Relaxed structures: HgInAlTe4

In HgInAlTe4, every In atom was replaced by Ga, Tl or Bi. Each began in the structure of HgInAlTe4, and the atoms and the lattice relaxed within its symmetry.

HgBiAlTe4 (I-4), held on the lattice of HgInAlTe4, relaxed in PBEsol (VASP):
{"group": "I-4", "cell": {"a": 6.128, "c": 12.245}, "sites": [["Al", "2b", 0, 0, 0.5], ["Bi", "2d", 0, 0.5, 0.75], ["Hg", "2a", 0, 0, 0], ["Te", "8g", 0.1814, 0.711, 0.3696]]}
